Relaxed structures: MgSc2Se4

In MgSc2Se4, one Mg atom in 4 was replaced by Cu or Bi. All runs used one cell of 28 atoms, in which the atoms and the lattice relaxed.

Cu substituting for Mg in MgSc2Se4 (I41/amd), 1 in 4, relaxed in PBEsol (VASP):
{"group": "P-4m2", "cell": {"a": 7.759, "c": 11.1}, "sites": [["Cu", "1a", 0, 0, 0], ["Mg", "1c", 0.5, 0.5, 0.5], ["Mg", "2g", 0, 0.5, 0.7516], ["Sc", "4j", 0, 0.2479, 0.3701], ["Sc", "4k", 0.2442, 0.5, 0.1228], ["Se", "4j", 0, 0.2385, 0.6139], ["Se", "4j", 0, 0.2527, 0.127], ["Se", "4k", 0.2359, 0.5, 0.3639], ["Se", "4k", 0.2667, 0.5, 0.8828]]}

Bi substituting for Mg in MgSc2Se4 (I41/amd), 1 in 4, relaxed in PBEsol (VASP):
{"group": "P-4m2", "cell": {"a": 7.944, "c": 11.104}, "sites": [["Bi", "1a", 0, 0, 0], ["Mg", "1c", 0.5, 0.5, 0.5], ["Mg", "2g", 0, 0.5, 0.7477], ["Sc", "4j", 0, 0.2531, 0.3824], ["Sc", "4k", 0.2612, 0.5, 0.1301], ["Se", "4j", 0, 0.229, 0.6223], ["Se", "4j", 0, 0.2852, 0.1408], ["Se", "4k", 0.2335, 0.5, 0.3717], ["Se", "4k", 0.2623, 0.5, 0.8845]]}
